Crystal record: AgPb2ClBr4 (C2/m)

The starting structure is a calculated one from the Alexandria database (agm004770831).

PBEsol: plane-wave DFT (our DFT code), gave the structure
HSE06: hybrid DFT (our DFT code), at the PBEsol geometry
MACE-MPA-0+D3(BJ): machine-learned potential, relaxed for itself

Computing times, on virtual CPUs of a shared AMD EPYC server
Method | k-points | One run
PBEsol (our DFT code) | 6×6×6 | 58 s on 1 CPU
MS1 (VASP) | 6×6×6 | not given
r2SCAN (VASP) | 6×6×6 | not given
HSE06 (our DFT code) | 3×3×3 | 46 s on 1 CPU
HSE12 (VASP) | 3×3×3 | not given
MACE-MPA-0+D3(BJ) | n/a | under 1 s on 1 CPU
One run is the wall time to compute the 8-atom cell from scratch, at fixed geometry with those k-points, plus any analysis of its bands, orbitals and charges, which differs between methods.

Spin-orbit coupling is left out of the properties listed below, though the crystal holds Pb. The formation energy's elemental references include the Br2 molecule.

The crystal is monoclinic (C2/m). Its primitive cell in extended XYZ format, in Å:
8
Lattice="0 -4.1723 0 -6.4231 2.0862 -0.7423 -2.1077 2.0862 -8.2914" pbc="T T T"
Cl -4.265 0 -4.517
Br -7.79 0 -6.373
Br -0.74 0 -2.66
Br -3.997 0 -8.03
Br -4.534 0 -1.004
Ag 0 0 0
Pb -2.91 -2.086 -2.744
Pb -5.621 2.086 -6.289

Ag has 6 Br at 2.76 to 2.83 Å; Pb has 6 Br at 3.01 to 3.27 and 2 Cl at 3.05 Å.

Band gap (eV): PBEsol gives 1.85, HSE06 gives 3.00
Formation energy (eV/atom): PBEsol gives −0.908, MACE-MPA-0+D3(BJ) gives −1.064
Volume per atom (Å³): PBEsol gives 26.96, MACE-MPA-0+D3(BJ) gives 27.65
Bulk modulus (GPa): PBEsol gives 37, MACE-MPA-0+D3(BJ) gives 37
Harmonic-mean electron mass (m_e): PBEsol gives 0.367
Harmonic-mean hole mass (m_e): PBEsol gives 1.04

In PBEsol the gap is direct; the valence edge is mainly Br p and Ag d; the conduction edge is mainly Pb p.

At 0 K, PBEsol finds no imaginary vibration at the zone centre.